Relaxed structures: As2Se3

Sheets with different numbers of (0001) layers were taken from layered As2Se3, stacked as in the bulk. Each sheet stands free in vacuum, and its atoms and in-plane lattice relaxed.

As2Se3 (P-3m1), relaxed in rVV10 (our DFT code):
{"group": "P-3m1", "cell": {"a": 3.857, "c": 9.557}, "sites": [["As", "2d", "1/3", "2/3", 0.1885], ["Se", "1a", 0, 0, 0], ["Se", "2d", "1/3", "2/3", 0.6564]]}

A sheet of As2Se3 (P-3m1), 1 layer, relaxed in HSE06+D3 (VASP):
5
Lattice="3.7392 0 0 -1.8696 3.2382 0 0 0 19.5669" pbc="T T F"
Se 1.87 1.079 6.592
As 0 2.159 8.034
Se 0 0 9.783
As 1.87 1.079 11.533
Se 0 2.159 12.975

A sheet of As2Se3 (P-3m1), 1 layer, relaxed in rVV10 (our DFT code):
5
Lattice="3.8467 0 0 -1.9234 3.3314 0 0 0 19.5669" pbc="T T F"
Se 1.923 1.11 6.494
As 0 2.221 7.974
Se 0 0 9.783
As 1.923 1.11 11.593
Se 0 2.221 13.073

A sheet of As2Se3 (P-3m1), 1 layer, relaxed in r2SCAN+D3(BJ) (our DFT code):
5
Lattice="3.7565 0 0 -1.8783 3.2533 0 0 0 19.5669" pbc="T T F"
Se 1.878 1.084 6.571
As 0 2.169 8.027
Se 0 0 9.783
As 1.878 1.084 11.54
Se 0 2.169 12.996

A sheet of As2Se3 (P-3m1), 1 layer, relaxed in LDA (Quantum ESPRESSO):
5
Lattice="3.7156 0 0 -1.8578 3.2178 0 0 0 19.5669" pbc="T T F"
Se 1.858 1.073 6.598
As 0 2.145 8.054
Se 0 0 9.783
As 1.858 1.073 11.513
Se 0 2.145 12.969

A sheet of As2Se3 (P-3m1), 2 layers, relaxed in HSE06+D3 (VASP):
10
Lattice="3.7395 0 0 -1.8697 3.2385 0 0 0 29.1255" pbc="T T F"
Se 1.87 1.079 6.568
As 0 2.159 8.009
Se 0 0 9.758
As 1.87 1.079 11.505
Se 0 2.159 12.946
Se 1.87 1.079 16.179
As 0 2.159 17.62
Se 0 0 19.367
As 1.87 1.079 21.117
Se 0 2.159 22.558

A sheet of As2Se3 (P-3m1), 2 layers, relaxed in rVV10 (our DFT code):
10
Lattice="3.8521 0 0 -1.926 3.336 0 0 0 29.1255" pbc="T T F"
Se 1.926 1.112 6.5
As 0 2.224 7.976
Se 0 0 9.786
As 1.926 1.112 11.587
Se 0 2.224 13.074
Se 1.926 1.112 16.052
As 0 2.224 17.538
Se 0 0 19.34
As 1.926 1.112 21.15
Se 0 2.224 22.626

A sheet of As2Se3 (P-3m1), 2 layers, relaxed in r2SCAN+D3(BJ) (our DFT code):
10
Lattice="3.7571 0 0 -1.8785 3.2537 0 0 0 29.1255" pbc="T T F"
Se 1.879 1.085 6.595
As 0 2.169 8.051
Se 0 0 9.807
As 1.879 1.085 11.558
Se 0 2.169 13.017
Se 1.879 1.085 16.108
As 0 2.169 17.567
Se 0 0 19.319
As 1.879 1.085 21.075
Se 0 2.169 22.53

A sheet of As2Se3 (P-3m1), 2 layers, relaxed in LDA (Quantum ESPRESSO):
10
Lattice="3.7202 0 0 -1.8601 3.2218 0 0 0 29.1255" pbc="T T F"
Se 1.86 1.074 6.772
As 0 2.148 8.224
Se 0 0 9.954
As 1.86 1.074 11.678
Se 0 2.148 13.146
Se 1.86 1.074 15.979
As 0 2.148 17.448
Se 0 0 19.172
As 1.86 1.074 20.901
Se 0 2.148 22.353

A sheet of As2Se3 (P-3m1), 3 layers, relaxed in HSE06+D3 (VASP):
15
Lattice="3.7398 0 0 -1.8699 3.2388 0 0 0 38.684" pbc="T T F"
Se 1.87 1.08 6.596
As 0 2.159 8.037
Se 0 0 9.785
As 1.87 1.08 11.531
Se 0 2.159 12.972
Se 1.87 1.08 16.157
As 0 2.159 17.598
Se 0 0 19.342
As 1.87 1.08 21.086
Se 0 2.159 22.527
Se 1.87 1.08 25.713
As 0 2.159 27.153
Se 0 0 28.899
As 1.87 1.08 30.647
Se 0 2.159 32.088

A sheet of As2Se3 (P-3m1), 3 layers, relaxed in rVV10 (our DFT code):
15
Lattice="3.854 0 0 -1.927 3.3376 0 0 0 38.684" pbc="T T F"
Se 1.927 1.113 6.508
As 0 2.225 7.983
Se 0 0 9.792
As 1.927 1.113 11.593
Se 0 2.225 13.079
Se 1.927 1.113 16.055
As 0 2.225 17.539
Se 0 0 19.342
As 1.927 1.113 21.145
Se 0 2.225 22.629
Se 1.927 1.113 25.605
As 0 2.225 27.091
Se 0 0 28.892
As 1.927 1.113 30.701
Se 0 2.225 32.176

A sheet of As2Se3 (P-3m1), 3 layers, relaxed in r2SCAN+D3(BJ) (our DFT code):
15
Lattice="3.7568 0 0 -1.8784 3.2534 0 0 0 38.684" pbc="T T F"
Se 1.878 1.084 6.605
As 0 2.169 8.06
Se 0 0 9.816
As 1.878 1.084 11.568
Se 0 2.169 13.027
Se 1.878 1.084 16.132
As 0 2.169 17.59
Se 0 0 19.342
As 1.878 1.084 21.094
Se 0 2.169 22.552
Se 1.878 1.084 25.657
As 0 2.169 27.116
Se 0 0 28.868
As 1.878 1.084 30.624
Se 0 2.169 32.079

A sheet of As2Se3 (P-3m1), 3 layers, relaxed in LDA (Quantum ESPRESSO):
15
Lattice="3.7218 0 0 -1.8609 3.2232 0 0 0 38.684" pbc="T T F"
Se 1.861 1.074 6.947
As 0 2.149 8.398
Se 0 0 10.127
As 1.861 1.074 11.85
Se 0 2.149 13.318
Se 1.861 1.074 16.151
As 0 2.149 17.616
Se 0 0 19.342
As 1.861 1.074 21.068
Se 0 2.149 22.533
Se 1.861 1.074 25.366
As 0 2.149 26.835
Se 0 0 28.557
As 1.861 1.074 30.286
Se 0 2.149 31.737
